Relaxed structures: La4O4TeS

Biaxial strain was applied to La4O4TeS in the (100) plane. Positive strain is tensile. Indices refer to the conventional cell of the ordered crystal (Cmmm). On the tetragonal axes of the simpler crystal in which S and Te aren't told apart, (100) is of the type {110}. The atoms and the rest of the lattice relaxed, so that the only stress is the imposed one.

La4O4TeS (Cmmm), relaxed in r2SCAN+D4:
{"group": "Cmmm", "cell": {"a": 5.721, "b": 12.847, "c": 5.721}, "sites": [["La", "4i", 0, 0.3456, 0], ["La", "4j", 0, 0.1543, 0.5], ["O", "8m", 0.25, 0.25, 0.2498], ["S", "2a", 0, 0, 0], ["Te", "2c", 0, 0.5, 0.5]]}

La4O4TeS (Cmmm), -0.8% biaxial strain in the (100) plane, relaxed in r2SCAN:
{"group": "Cmmm", "cell": {"a": 5.765, "b": 12.804, "c": 5.691}, "sites": [["La", "4i", 0, 0.3455, 0], ["La", "4j", 0, 0.154, 0.5], ["O", "8m", 0.25, 0.25, 0.25], ["S", "2a", 0, 0, 0], ["Te", "2c", 0, 0.5, 0.5]]}

La4O4TeS (Cmmm), -0.8% biaxial strain in the (100) plane, relaxed in PBEsol:
{"group": "Cmmm", "cell": {"a": 5.699, "b": 12.624, "c": 5.626}, "sites": [["La", "4i", 0, 0.3466, 0], ["La", "4j", 0, 0.153, 0.5], ["O", "8m", 0.25, 0.25, 0.25], ["S", "2a", 0, 0, 0], ["Te", "2c", 0, 0.5, 0.5]]}

La4O4TeS (Cmmm), +0.8% biaxial strain in the (100) plane, relaxed in r2SCAN:
{"group": "Cmmm", "cell": {"a": 5.711, "b": 13.011, "c": 5.783}, "sites": [["La", "4i", 0, 0.3448, 0], ["La", "4j", 0, 0.1555, 0.5], ["O", "8m", 0.25, 0.25, 0.2497], ["S", "2a", 0, 0, 0], ["Te", "2c", 0, 0.5, 0.5]]}

La4O4TeS (Cmmm), +0.8% biaxial strain in the (100) plane, relaxed in PBEsol:
{"group": "Cmmm", "cell": {"a": 5.645, "b": 12.828, "c": 5.717}, "sites": [["La", "4i", 0, 0.3459, 0], ["La", "4j", 0, 0.1545, 0.5], ["O", "8m", 0.25, 0.25, 0.2497], ["S", "2a", 0, 0, 0], ["Te", "2c", 0, 0.5, 0.5]]}

La4O4TeS (Cmmm), +1.6% biaxial strain in the (100) plane, relaxed in r2SCAN:
{"group": "Cmmm", "cell": {"a": 5.685, "b": 13.114, "c": 5.829}, "sites": [["La", "4i", 0, 0.3445, 0], ["La", "4j", 0, 0.1562, 0.5], ["O", "8m", 0.25, 0.25, 0.2495], ["S", "2a", 0, 0, 0], ["Te", "2c", 0, 0.5, 0.5]]}

La4O4TeS (Cmmm), +1.6% biaxial strain in the (100) plane, relaxed in PBEsol:
{"group": "Cmmm", "cell": {"a": 5.62, "b": 12.93, "c": 5.762}, "sites": [["La", "4i", 0, 0.3455, 0], ["La", "4j", 0, 0.1552, 0.5], ["O", "8m", 0.25, 0.25, 0.2495], ["S", "2a", 0, 0, 0], ["Te", "2c", 0, 0.5, 0.5]]}

La4O4TeS (Cmmm), +1.6% biaxial strain in the (100) plane, relaxed in r2SCAN+D4:
{"group": "Cmmm", "cell": {"a": 5.669, "b": 13.053, "c": 5.812}, "sites": [["La", "4i", 0, 0.3449, 0], ["La", "4j", 0, 0.1558, 0.5], ["O", "8m", 0.25, 0.25, 0.2495], ["S", "2a", 0, 0, 0], ["Te", "2c", 0, 0.5, 0.5]]}

La4O4TeS (Cmmm), +1.6% biaxial strain in the (100) plane, other dimensions held, relaxed in r2SCAN:
{"group": "Cmmm", "cell": {"a": 5.737, "b": 13.114, "c": 5.829}, "sites": [["La", "4i", 0, 0.3438, 0], ["La", "4j", 0, 0.1565, 0.5], ["O", "8m", 0.25, 0.25, 0.2496], ["S", "2a", 0, 0, 0], ["Te", "2c", 0, 0.5, 0.5]]}

La4O4TeS (Cmmm), +1.6% biaxial strain in the (100) plane, other dimensions held, relaxed in PBEsol:
{"group": "Cmmm", "cell": {"a": 5.672, "b": 12.93, "c": 5.762}, "sites": [["La", "4i", 0, 0.3448, 0], ["La", "4j", 0, 0.1556, 0.5], ["O", "8m", 0.25, 0.25, 0.2496], ["S", "2a", 0, 0, 0], ["Te", "2c", 0, 0.5, 0.5]]}
